Relaxed structures: ZnCN2

In ZnCN2, every Zn atom was replaced by Cu, Sn or Hg. Each began in the structure of ZnCN2, and the atoms and the lattice relaxed within its symmetry.

ZnCN2 (R-3m), relaxed in B3PW91 (VASP):
{"group": "R-3m", "cell": {"a": 3.274, "c": 14.026}, "sites": [["C", "3b", 0, 0, 0.5], ["N", "6c", 0, 0, 0.4128], ["Zn", "3a", 0, 0, 0]]}

ZnCN2 (R-3m), relaxed in WC (SIESTA):
{"group": "R-3m", "cell": {"a": 3.222, "c": 14.103}, "sites": [["C", "3b", 0, 0, 0.5], ["N", "6c", 0, 0, 0.4109], ["Zn", "3a", 0, 0, 0]]}

CuCN2 (R-3m), unstable to distortion according to a learned potential, relaxed in PBEsol (GPAW):
{"group": "R-3m", "cell": {"a": 3.136, "c": 13.942}, "sites": [["C", "3b", 0, 0, 0.5], ["Cu", "3a", 0, 0, 0], ["N", "6c", 0, 0, 0.4112]]}

CuCN2 (R-3m), unstable to distortion according to a learned potential, relaxed in WC (SIESTA):
{"group": "R-3m", "cell": {"a": 3.123, "c": 14.11}, "sites": [["C", "3b", 0, 0, 0.5], ["Cu", "3a", 0, 0, 0], ["N", "6c", 0, 0, 0.4106]]}

SnCN2 (R-3m), unstable to distortion according to a learned potential, relaxed in r2SCAN (VASP):
{"group": "R-3m", "cell": {"a": 3.857, "c": 15.106}, "sites": [["C", "3b", 0, 0, 0.5], ["N", "6c", 0, 0, 0.4183], ["Sn", "3a", 0, 0, 0]]}

SnCN2 (R-3m), unstable to distortion according to a learned potential, relaxed in PBEsol (GPAW):
{"group": "R-3m", "cell": {"a": 3.806, "c": 15.096}, "sites": [["C", "3b", 0, 0, 0.5], ["N", "6c", 0, 0, 0.418], ["Sn", "3a", 0, 0, 0]]}

SnCN2 (R-3m), unstable to distortion according to a learned potential, relaxed in WC (SIESTA):
{"group": "R-3m", "cell": {"a": 3.847, "c": 15.181}, "sites": [["C", "3b", 0, 0, 0.5], ["N", "6c", 0, 0, 0.4168], ["Sn", "3a", 0, 0, 0]]}

HgCN2 (R-3m), unstable to distortion according to a learned potential, relaxed in r2SCAN (VASP):
{"group": "R-3m", "cell": {"a": 3.673, "c": 14.59}, "sites": [["C", "3b", 0, 0, 0.5], ["Hg", "3a", 0, 0, 0], ["N", "6c", 0, 0, 0.4155]]}

HgCN2 (R-3m), unstable to distortion according to a learned potential, relaxed in PBEsol (GPAW):
{"group": "R-3m", "cell": {"a": 3.643, "c": 14.511}, "sites": [["C", "3b", 0, 0, 0.5], ["Hg", "3a", 0, 0, 0], ["N", "6c", 0, 0, 0.4148]]}

HgCN2 (R-3m), unstable to distortion according to a learned potential, relaxed in B3PW91 (VASP):
{"group": "R-3m", "cell": {"a": 3.697, "c": 14.536}, "sites": [["C", "3b", 0, 0, 0.5], ["Hg", "3a", 0, 0, 0], ["N", "6c", 0, 0, 0.4155]]}

HgCN2 (R-3m), unstable to distortion according to a learned potential, relaxed in WC (SIESTA):
{"group": "R-3m", "cell": {"a": 3.649, "c": 14.599}, "sites": [["C", "3b", 0, 0, 0.5], ["Hg", "3a", 0, 0, 0], ["N", "6c", 0, 0, 0.4135]]}

SnCN2 (R-3m), held on the lattice of ZnCN2, relaxed in r2SCAN (VASP):
{"group": "R-3m", "cell": {"a": 3.24, "c": 14.027}, "sites": [["C", "3b", 0, 0, 0.5], ["N", "6c", 0, 0, 0.4125], ["Sn", "3a", 0, 0, 0]]}

SnCN2 (R-3m), held on the lattice of ZnCN2, relaxed in PBEsol (GPAW):
{"group": "R-3m", "cell": {"a": 3.217, "c": 13.985}, "sites": [["C", "3b", 0, 0, 0.5], ["N", "6c", 0, 0, 0.4119], ["Sn", "3a", 0, 0, 0]]}

SnCN2 (R-3m), held on the lattice of ZnCN2, relaxed in WC (SIESTA):
{"group": "R-3m", "cell": {"a": 3.222, "c": 14.104}, "sites": [["C", "3b", 0, 0, 0.5], ["N", "6c", 0, 0, 0.4112], ["Sn", "3a", 0, 0, 0]]}
